Relaxed structures: K3H2F

In K3H2F, a fraction x of the F atoms was replaced by Cl. Every composition used one cell of 12 atoms with 2 of these sites, and the atoms and the lattice relaxed.

K3H2F (P-3m1), relaxed in HSE06 (our DFT code):
{"group": "P-3m1", "cell": {"a": 3.924, "c": 9.633}, "sites": [["F", "1b", 0, 0, 0.5], ["H", "2d", "1/3", "2/3", 0.8282], ["K", "1a", 0, 0, 0], ["K", "2d", "1/3", "2/3", 0.3432]]}

K3H2F (P-3m1), relaxed in PBEsol (our DFT code):
{"group": "P-3m1", "cell": {"a": 3.877, "c": 9.515}, "sites": [["F", "1b", 0, 0, 0.5], ["H", "2d", "1/3", "2/3", 0.172], ["K", "1a", 0, 0, 0], ["K", "2d", "1/3", "2/3", 0.6565]]}

K3H2F (P-3m1), relaxed in vdW-DF3-opt1 (Quantum ESPRESSO):
{"group": "P-3m1", "cell": {"a": 3.834, "c": 9.398}, "sites": [["F", "1b", 0, 0, 0.5], ["H", "2d", "1/3", "2/3", 0.1718], ["K", "1a", 0, 0, 0], ["K", "2d", "1/3", "2/3", 0.6572]]}

K3H2F (P-3m1), relaxed in HISS (our DFT code):
{"group": "P-3m1", "cell": {"a": 3.903, "c": 9.584}, "sites": [["F", "1b", 0, 0, 0.5], ["H", "2d", "1/3", "2/3", 0.8281], ["K", "1a", 0, 0, 0], ["K", "2d", "1/3", "2/3", 0.3434]]}

K6H4ClF (C2/m), relaxed in PBEsol (our DFT code):
{"group": "C2/m", "cell": {"a": 20.788, "b": 4.011, "c": 7.013, "beta": 109.58}, "sites": [["Cl", "2a", 0, 0, 0], ["F", "2d", 0, 0.5, 0.5], ["H", "4i", 0.1664, 0.5, 0.3399], ["H", "4i", 0.1702, 0, 0.8318], ["K", "4i", 0.0823, 0, 0.4376], ["K", "4i", 0.0902, 0.5, 0.8979], ["K", "4i", 0.2461, 0, 0.2537]]}

K6H4ClF (C2/m), relaxed in r2SCAN (our DFT code):
{"group": "C2/m", "cell": {"a": 20.953, "b": 4.046, "c": 7.056, "beta": 109.48}, "sites": [["Cl", "2a", 0, 0, 0], ["F", "2d", 0, 0.5, 0.5], ["H", "4i", 0.166, 0.5, 0.3401], ["H", "4i", 0.1703, 0, 0.832], ["K", "4i", 0.0818, 0, 0.4385], ["K", "4i", 0.0901, 0.5, 0.8967], ["K", "4i", 0.2459, 0, 0.2536]]}

K6H4ClF (C2/m), relaxed in vdW-DF3-opt1 (Quantum ESPRESSO):
{"group": "C2/m", "cell": {"a": 20.527, "b": 3.965, "c": 6.917, "beta": 109.56}, "sites": [["Cl", "2d", 0, 0.5, 0.5], ["F", "2a", 0, 0, 0], ["H", "4i", 0.1657, 0, 0.8395], ["H", "4i", 0.1715, 0.5, 0.333], ["K", "4i", 0.0827, 0.5, 0.9399], ["K", "4i", 0.0914, 0, 0.3985], ["K", "4i", 0.2458, 0.5, 0.7537]]}

K6H4ClF (C2/m), relaxed in HISS (our DFT code):
{"group": "C2/m", "cell": {"a": 20.967, "b": 4.042, "c": 7.065, "beta": 109.53}, "sites": [["Cl", "2a", 0, 0, 0], ["F", "2d", 0, 0.5, 0.5], ["H", "4i", 0.1668, 0.5, 0.3401], ["H", "4i", 0.1699, 0, 0.8318], ["K", "4i", 0.0823, 0, 0.4374], ["K", "4i", 0.0903, 0.5, 0.8984], ["K", "4i", 0.2463, 0, 0.2538]]}

K3H2Cl (P-3m1), relaxed in HSE06 (our DFT code):
{"group": "P-3m1", "cell": {"a": 4.191, "c": 10.306}, "sites": [["Cl", "1b", 0, 0, 0.5], ["H", "2d", "1/3", "2/3", 0.8444], ["K", "1a", 0, 0, 0], ["K", "2d", "1/3", "2/3", 0.3117]]}

K3H2Cl (P-3m1), relaxed in PBEsol (our DFT code):
{"group": "P-3m1", "cell": {"a": 4.131, "c": 10.166}, "sites": [["Cl", "1b", 0, 0, 0.5], ["H", "2d", "1/3", "2/3", 0.1556], ["K", "1a", 0, 0, 0], ["K", "2d", "1/3", "2/3", 0.6884]]}

K3H2Cl (P-3m1), relaxed in vdW-DF3-opt1 (Quantum ESPRESSO):
{"group": "P-3m1", "cell": {"a": 4.076, "c": 10.051}, "sites": [["Cl", "1b", 0, 0, 0.5], ["H", "2d", "1/3", "2/3", 0.1548], ["K", "1a", 0, 0, 0], ["K", "2d", "1/3", "2/3", 0.6908]]}

K3H2Cl (P-3m1), relaxed in HISS (our DFT code):
{"group": "P-3m1", "cell": {"a": 4.166, "c": 10.252}, "sites": [["Cl", "1b", 0, 0, 0.5], ["H", "2d", "1/3", "2/3", 0.8444], ["K", "1a", 0, 0, 0], ["K", "2d", "1/3", "2/3", 0.3117]]}
